Y6Cu4AgAu (I4/mmm)

Y6Cu4AgAu was modelled from Y3Ru2Au (P4/mmm) by replacing Ru by Cu, then replacing 50% of the Au by Ag in an ordered pattern.

Method
r2SCAN: meta-GGA DFT, gave the structure
HSE06: hybrid DFT, relaxed for itself
PBEsol: plane-wave DFT, relaxed for itself
PET-MAD-S 1.6: machine-learned potential, relaxed for itself

Computing times, on virtual CPUs of a shared AMD EPYC server
Method | k-points | One run
r2SCAN | 7×7×7 | 87 s on 1 CPU
PBEsol | 7×7×7 | 71 s on 1 CPU
r2SCAN+SOC | 7×7×7 | 63 s on 4 CPUs
HSE06 | 7×7×7 | 47 s on 16 CPUs
PET-MAD-S 1.6 | n/a | under 1 s on 1 CPU
One run is the wall time to compute the 12-atom cell from scratch, at fixed geometry with those k-points, plus any analysis of its bands, orbitals and charges, which differs between methods.

HSE06 tends to make a metal's bands too wide and its moments too large, so a GGA is often nearer to measurement. The density of states is a broadened average over interpolated bands, and can be 20% or more from the value at the Fermi level itself.

Structure
Tetragonal, I4/mmm (No. 139), with a = 4.969 Å, c = 21.044 Å
Y 4d (0, 1/2, 1/4), 8g (0, 1/2, 0.0879)
Cu 4e (0, 0, 0.3325), 4e (0, 0, 0.1701)
Ag 2b (0, 0, 1/2)
Au 2a (0, 0, 0)

Properties
Property | r2SCAN | HSE06 | PBEsol | PET-MAD-S 1.6
Formation energy (eV/atom) | −0.373 | −0.378 | −0.350 | −0.362
Volume per atom (Å³) | 21.65 | 22.12 | 20.95 | 21.71
Bulk modulus (GPa) | 77 | n/a | 81 | 72
Density of states within 0.4 eV of E_F (states/eV per atom) | 0.62 | 0.53 | 0.72 | n/a
Shear modulus (GPa) | 33 | n/a | 35 | 32
Debye temperature from elasticity (K) | 260 | n/a | 266 | 255

It has no band gap in r2SCAN. It has none in HSE06 either. With 9×9×9 k-points in place of 7×7×7, r2SCAN gives a shear modulus of 36 GPa and a Debye temperature from elasticity of 270 K.

Stability
At 0 K, PBEsol finds no imaginary vibration at the zone centre.